AlB4N5 (Imm2)

The starting structure is that of BN (F-43m), with 1/5 of the B replaced by Al in one ordered arrangement.

VASP relaxed the cell in r2SCAN, with PBE PAW potentials (B, N, Al), a 520 eV cutoff, Gaussian smearing of 0.02 eV. That geometry also served for the hybrid HSE06 (VASP).

Computing times, on virtual CPUs of a shared Intel Xeon server
Method | k-points | One run
r2SCAN (VASP) | 10×10×10 | 4.3 min on 1 CPU
r2SCAN+D4 (VASP) | 10×10×10 | 5.7 min on 1 CPU
TASK (VASP) | 10×10×10 | 3.1 min on 1 CPU
HSEsol (VASP) | 5×5×5 | 4.6 min on 12 CPUs
HSE06 (VASP) | 5×5×5 | 3.9 min on 12 CPUs
HSE06+BSE (VASP) | 9×9×9 | 31 min on 16 CPUs
One run is the wall time to compute the 10-atom cell from scratch, at fixed geometry with those k-points, plus any analysis of its bands, orbitals and charges, which differs between methods. The time of a method with +BSE in its name includes its semilocal bands and screening, but not the run whose gap it borrows.

For the thermal conductivity, force constants were fitted to randomly displaced supercells, with k-meshes of their own, for the phonons' Boltzmann equation with three-phonon, four-phonon and isotope scattering. The crystal is perfect, ordered and at its 0 K volume, and conduction and scattering by electrons are left out. With r2SCAN or PBEsol, half of about 90 measured crystals came within a fifth and nine in ten within a factor of 2, not counting the softest and most anharmonic, for which no value is given. Where no program gave Born charges under r2SCAN, PBEsol's were used, which in eleven tests changed a value by up to 4%. A random alloy can conduct several times less than an ordered one, and tens of times less if its masses differ widely. A learned potential lacks long-range dipole forces, and is typically 10 to 25% from DFT.

The crystal is orthorhombic (Imm2). Its primitive cell in extended XYZ format, in Å:
10
Lattice="0 -2.6572 0 0 0 3.7705 -6.6995 1.3286 1.8853" pbc="T T T"
B -5.272 0 3.762
B -1.427 -1.329 1.877
B -2.735 0 3.807
B -3.965 -1.329 1.922
N 0 -1.329 2.575
N -1.528 0 1.001
N -2.679 -1.329 2.871
N -4.02 0 4.757
N -5.172 -1.329 2.886
Al 0 0 3.764

At 0 K, r2SCAN finds no imaginary vibration at the zone centre.

Property | r2SCAN | HSE06
Band gap (eV) | 3.88 | 4.69
Formation energy (eV/atom) | −1.223 | n/a
Volume per atom (Å³) | 6.71 | n/a
Mean lattice thermal conductivity at 300 K (W/(m K)) | 189 | n/a

In r2SCAN the valence edge is mainly N p. Excitons were added by the Bethe-Salpeter equation (HSE06+BSE, in VASP), on PBEsol bands moved rigidly to the gap of HSE06. The equation's k-mesh and limited bands can put its refractive index 5% off, or 10% near the absorption edge. HSE06's gap is often 1 to 3 eV too narrow in a wide-gap crystal, and about 1 eV in a thin film, which puts the excitons too low by as much, and an index up to 15% too high. In HSE06+BSE, the mean refractive index at 589 nm is 2.15.